ZrTaB2 (R-3m)

The starting structure is that of TaC (Fm-3m), with half of the Ta replaced by Zr and C replaced by B in one ordered arrangement.

The geometry is from PBE (GPAW, 550 eV cutoff) under symmetry constraints. Values from the machine-learned potential PET-MAD-S 1.6 follow a separate relaxation.

Computing times, on virtual CPUs of a shared server
Method | k-points | One run
PBE (GPAW) | 14×14×14 | 3.5 min on 2 CPUs
PET-MAD-S 1.6 | n/a | under 1 s on 1 CPU
One run is the wall time to compute the 4-atom cell from scratch, at fixed geometry with those k-points, plus any analysis of its bands, orbitals and charges, which differs between methods.

The density of states is a broadened average over interpolated bands, and can be 20% or more from the value at the Fermi level itself. The Fermi velocity is from interpolated bands, which at times puts it 10 to 20% too low.

The crystal is trigonal (R-3m). Its primitive cell in extended XYZ format, in Å:
4
Lattice="3.3428 0 0 -1.6714 -2.8949 0 0 1.93 -5.4976" pbc="T T T"
B 0 0 -4.211
B 1.671 -0.965 -1.286
Zr 1.671 0.965 -2.749
Ta 0 0 0

At 0 K, PBE finds no imaginary vibration at the zone centre.

Formation energy (eV/atom): PBE gives −0.559, PET-MAD-S 1.6 gives −0.547
Volume per atom (Å³): PBE gives 13.30, PET-MAD-S 1.6 gives 13.44
Bulk modulus (GPa): PBE gives 203, PET-MAD-S 1.6 gives 176
Density of states at E_F (states/eV per atom): PBE gives 0.36
Shear modulus (GPa): PBE gives 122, PET-MAD-S 1.6 gives 119
Debye temperature from elasticity (K): PBE gives 509, PET-MAD-S 1.6 gives 502
Highest phonon at Γ (cm⁻¹): PBE gives 617, PET-MAD-S 1.6 gives 562
Mean Fermi velocity (10⁵ m/s): PBE gives 6.8

It has no band gap in PBE.

A sample of this composition has been made, with a cell that fits Pnma (Talmy et al., 2021).